Relaxed structures: Sn3Ge3Si2

In Sn3Ge3Si2, every Ge atom was replaced by C or Pb. Each began in the structure of Sn3Ge3Si2, and the atoms and the lattice relaxed within its symmetry.

Sn3Ge3Si2 (P3m1), relaxed in r2SCAN (our DFT code):
{"group": "P3m1", "cell": {"a": 4.203, "c": 13.84}, "sites": [["Ge", "1a", 0, 0, 0.107], ["Ge", "1a", 0, 0, 0.5872], ["Ge", "1c", "2/3", "1/3", 0.8471], ["Si", "1b", "1/3", "2/3", 0.1597], ["Si", "1b", "1/3", "2/3", 0.3315], ["Sn", "1a", 0, 0, 0.3967], ["Sn", "1a", 0, 0, 0.9154], ["Sn", "1c", "2/3", "1/3", 0.6555]]}

Sn3Ge3Si2 (P3m1), relaxed in optB88-vdW (VASP):
{"group": "P3m1", "cell": {"a": 4.258, "c": 14.038}, "sites": [["Ge", "1a", 0, 0, 0.1077], ["Ge", "1a", 0, 0, 0.5864], ["Ge", "1c", "2/3", "1/3", 0.8472], ["Si", "1b", "1/3", "2/3", 0.1606], ["Si", "1b", "1/3", "2/3", 0.331], ["Sn", "1a", 0, 0, 0.3958], ["Sn", "1a", 0, 0, 0.916], ["Sn", "1c", "2/3", "1/3", 0.6553]]}

Sn3Ge3Si2 (P3m1), relaxed in SCAN+rVV10 (VASP):
{"group": "P3m1", "cell": {"a": 4.177, "c": 13.791}, "sites": [["Ge", "1a", 0, 0, 0.107], ["Ge", "1a", 0, 0, 0.5869], ["Ge", "1c", "2/3", "1/3", 0.8476], ["Si", "1b", "1/3", "2/3", 0.1591], ["Si", "1b", "1/3", "2/3", 0.3305], ["Sn", "1a", 0, 0, 0.3966], ["Sn", "1a", 0, 0, 0.9162], ["Sn", "1c", "2/3", "1/3", 0.656]]}

Sn3Ge3Si2 (P3m1), relaxed in r2SCAN+SOC (our DFT code):
{"group": "P3m1", "cell": {"a": 4.201, "c": 13.837}, "sites": [["Ge", "1a", 0, 0, 0.1069], ["Ge", "1a", 0, 0, 0.5872], ["Ge", "1c", "2/3", "1/3", 0.8471], ["Si", "1b", "1/3", "2/3", 0.1597], ["Si", "1b", "1/3", "2/3", 0.3316], ["Sn", "1a", 0, 0, 0.3967], ["Sn", "1a", 0, 0, 0.9153], ["Sn", "1c", "2/3", "1/3", 0.6555]]}

Sn3Ge3Si2 (P3m1), relaxed in HSE06 (our DFT code):
{"group": "P3m1", "cell": {"a": 4.202, "c": 13.825}, "sites": [["Ge", "1a", 0, 0, 0.1072], ["Ge", "1a", 0, 0, 0.5871], ["Ge", "1c", "2/3", "1/3", 0.8471], ["Si", "1b", "1/3", "2/3", 0.1597], ["Si", "1b", "1/3", "2/3", 0.3317], ["Sn", "1a", 0, 0, 0.3964], ["Sn", "1a", 0, 0, 0.9154], ["Sn", "1c", "2/3", "1/3", 0.6554]]}

Sn3Ge3Si2 (P3m1), relaxed in LDA (CP2K):
{"group": "P3m1", "cell": {"a": 4.134, "c": 13.603}, "sites": [["Ge", "1a", 0, 0, 0.1063], ["Ge", "1a", 0, 0, 0.5876], ["Ge", "1c", "2/3", "1/3", 0.8472], ["Si", "1b", "1/3", "2/3", 0.1591], ["Si", "1b", "1/3", "2/3", 0.3322], ["Sn", "1a", 0, 0, 0.3972], ["Sn", "1a", 0, 0, 0.915], ["Sn", "1c", "2/3", "1/3", 0.6555]]}

Sn3C3Si2 (P3m1), relaxed in r2SCAN (our DFT code):
{"group": "P3m1", "cell": {"a": 3.549, "c": 12.305}, "sites": [["C", "1a", 0, 0, 0.0884], ["C", "1a", 0, 0, 0.6089], ["C", "1c", "2/3", "1/3", 0.8466], ["Si", "1b", "1/3", "2/3", 0.1289], ["Si", "1b", "1/3", "2/3", 0.3191], ["Sn", "1a", 0, 0, 0.4317], ["Sn", "1a", 0, 0, 0.9072], ["Sn", "1c", "2/3", "1/3", 0.6692]]}

Sn3C3Si2 (P3m1), relaxed in SCAN+rVV10 (VASP):
{"group": "P3m1", "cell": {"a": 3.54, "c": 12.296}, "sites": [["C", "1a", 0, 0, 0.0887], ["C", "1a", 0, 0, 0.6089], ["C", "1c", "2/3", "1/3", 0.8464], ["Si", "1b", "1/3", "2/3", 0.1293], ["Si", "1b", "1/3", "2/3", 0.3187], ["Sn", "1a", 0, 0, 0.4315], ["Sn", "1a", 0, 0, 0.9073], ["Sn", "1c", "2/3", "1/3", 0.6692]]}

Sn3C3Si2 (P3m1), relaxed in HSE06 (our DFT code):
{"group": "P3m1", "cell": {"a": 3.554, "c": 12.184}, "sites": [["C", "1a", 0, 0, 0.0884], ["C", "1a", 0, 0, 0.6085], ["C", "1c", "2/3", "1/3", 0.8467], ["Si", "1b", "1/3", "2/3", 0.1301], ["Si", "1b", "1/3", "2/3", 0.3213], ["Sn", "1a", 0, 0, 0.4303], ["Sn", "1a", 0, 0, 0.9067], ["Sn", "1c", "2/3", "1/3", 0.668]]}

Sn3Pb3Si2 (P3m1), relaxed in r2SCAN (our DFT code):
{"group": "P3m1", "cell": {"a": 4.522, "c": 15.037}, "sites": [["Pb", "1a", 0, 0, 0.1158], ["Pb", "1a", 0, 0, 0.5765], ["Pb", "1c", "2/3", "1/3", 0.8458], ["Si", "1b", "1/3", "2/3", 0.1728], ["Si", "1b", "1/3", "2/3", 0.3315], ["Sn", "1a", 0, 0, 0.3829], ["Sn", "1a", 0, 0, 0.9222], ["Sn", "1c", "2/3", "1/3", 0.6526]]}

Sn3Pb3Si2 (P3m1), relaxed in optB88-vdW (VASP):
{"group": "P3m1", "cell": {"a": 4.571, "c": 15.242}, "sites": [["Pb", "1a", 0, 0, 0.116], ["Pb", "1a", 0, 0, 0.5754], ["Pb", "1c", "2/3", "1/3", 0.8457], ["Si", "1b", "1/3", "2/3", 0.174], ["Si", "1b", "1/3", "2/3", 0.3313], ["Sn", "1a", 0, 0, 0.3822], ["Sn", "1a", 0, 0, 0.923], ["Sn", "1c", "2/3", "1/3", 0.6524]]}

Sn3Pb3Si2 (P3m1), relaxed in SCAN+rVV10 (VASP):
{"group": "P3m1", "cell": {"a": 4.47, "c": 14.913}, "sites": [["Pb", "1a", 0, 0, 0.1148], ["Pb", "1a", 0, 0, 0.5768], ["Pb", "1c", "2/3", "1/3", 0.8457], ["Si", "1b", "1/3", "2/3", 0.1721], ["Si", "1b", "1/3", "2/3", 0.331], ["Sn", "1a", 0, 0, 0.384], ["Sn", "1a", 0, 0, 0.9223], ["Sn", "1c", "2/3", "1/3", 0.6532]]}

Sn3Pb3Si2 (P3m1), relaxed in r2SCAN+SOC (our DFT code):
{"group": "P3m1", "cell": {"a": 4.516, "c": 15.002}, "sites": [["Pb", "1a", 0, 0, 0.116], ["Pb", "1a", 0, 0, 0.5765], ["Pb", "1c", "2/3", "1/3", 0.8461], ["Si", "1b", "1/3", "2/3", 0.1725], ["Si", "1b", "1/3", "2/3", 0.3316], ["Sn", "1a", 0, 0, 0.3828], ["Sn", "1a", 0, 0, 0.9222], ["Sn", "1c", "2/3", "1/3", 0.6523]]}

Sn3Pb3Si2 (P3m1), relaxed in HSE06 (our DFT code):
{"group": "P3m1", "cell": {"a": 4.514, "c": 14.969}, "sites": [["Pb", "1a", 0, 0, 0.1146], ["Pb", "1a", 0, 0, 0.578], ["Pb", "1c", "2/3", "1/3", 0.8461], ["Si", "1b", "1/3", "2/3", 0.1721], ["Si", "1b", "1/3", "2/3", 0.3318], ["Sn", "1a", 0, 0, 0.3842], ["Sn", "1a", 0, 0, 0.9207], ["Sn", "1c", "2/3", "1/3", 0.6525]]}

Sn3Pb3Si2 (P3m1), relaxed in LDA (CP2K):
{"group": "P3m1", "cell": {"a": 4.402, "c": 14.595}, "sites": [["Pb", "1a", 0, 0, 0.1132], ["Pb", "1a", 0, 0, 0.5789], ["Pb", "1c", "2/3", "1/3", 0.846], ["Si", "1b", "1/3", "2/3", 0.1707], ["Si", "1b", "1/3", "2/3", 0.3325], ["Sn", "1a", 0, 0, 0.3856], ["Sn", "1a", 0, 0, 0.9202], ["Sn", "1c", "2/3", "1/3", 0.6529]]}
